Relaxed structures: NbPt

Films of NbPt with (100) faces were cut to different thicknesses. Each has the bulk's composition, and bare surfaces. The in-plane lattice was held at the bulk's, and all atoms relaxed.

The (100) surface of NbPt (Pmma), 4.6 Å film, relaxed in r2SCAN:
4
Lattice="2.789 0 0 0 5.0322 0 0 0 15.2962" pbc="T T F"
Pt 1.394 3.623 6.307
Nb 0 1.104 6.729
Nb 0 3.928 8.567
Pt 1.394 1.409 8.99

The (100) surface of NbPt (Pmma), 4.6 Å film, relaxed in PBEsol:
4
Lattice="2.7744 0 0 0 4.9953 0 0 0 15.2962" pbc="T T F"
Pt 1.387 3.632 6.313
Nb 0 1.133 6.723
Nb 0 3.863 8.573
Pt 1.387 1.363 8.983

The (100) surface of NbPt (Pmma), 6.9 Å film, relaxed in r2SCAN:
6
Lattice="2.789 0 0 0 5.0322 0 0 0 17.5924" pbc="T T F"
Pt 1.394 3.456 6.525
Nb 0 0.873 6.552
Pt 1.394 1.601 8.796
Nb 0 4.086 8.796
Nb 0 0.873 11.04
Pt 1.394 3.456 11.067

The (100) surface of NbPt (Pmma), 6.9 Å film, relaxed in PBEsol:
6
Lattice="2.7744 0 0 0 4.9953 0 0 0 17.5924" pbc="T T F"
Pt 1.387 3.431 6.543
Nb 0 0.87 6.557
Pt 1.387 1.586 8.796
Nb 0 4.054 8.796
Nb 0 0.87 11.036
Pt 1.387 3.431 11.049

The (100) surface of NbPt (Pmma), 9.2 Å film, relaxed in r2SCAN:
8
Lattice="2.789 0 0 0 5.0322 0 0 0 19.8887" pbc="T T F"
Pt 1.394 3.507 6.432
Nb 0 0.967 6.587
Nb 0 4.135 8.664
Pt 1.394 1.615 8.873
Pt 1.394 3.417 11.016
Nb 0 0.897 11.225
Nb 0 4.065 13.302
Pt 1.394 1.525 13.456

The (100) surface of NbPt (Pmma), 9.2 Å film, relaxed in PBEsol:
8
Lattice="2.7744 0 0 0 4.9953 0 0 0 19.8887" pbc="T T F"
Pt 1.387 3.492 6.477
Nb 0 0.971 6.59
Nb 0 4.115 8.699
Pt 1.387 1.615 8.867
Pt 1.387 3.38 11.022
Nb 0 0.881 11.189
Nb 0 4.025 13.298
Pt 1.387 1.504 13.411

The (100) surface of NbPt (Pmma), 11.5 Å film, relaxed in r2SCAN:
10
Lattice="2.789 0 0 0 5.0322 0 0 0 22.1849" pbc="T T F"
Pt 1.394 3.459 6.472
Nb 0 0.898 6.571
Nb 0 4.099 8.723
Pt 1.394 1.625 8.825
Nb 0 0.855 11.092
Pt 1.394 3.395 11.092
Pt 1.394 1.625 13.36
Nb 0 4.099 13.462
Nb 0 0.898 15.614
Pt 1.394 3.459 15.713

The (100) surface of NbPt (Pmma), 11.5 Å film, relaxed in PBEsol:
10
Lattice="2.7744 0 0 0 4.9953 0 0 0 22.1849" pbc="T T F"
Pt 1.387 3.437 6.514
Nb 0 0.897 6.587
Pt 1.387 1.612 8.835
Nb 0 4.072 8.753
Nb 0 0.841 11.092
Pt 1.387 3.355 11.092
Pt 1.387 1.612 13.35
Nb 0 4.072 13.432
Nb 0 0.897 15.598
Pt 1.387 3.437 15.671
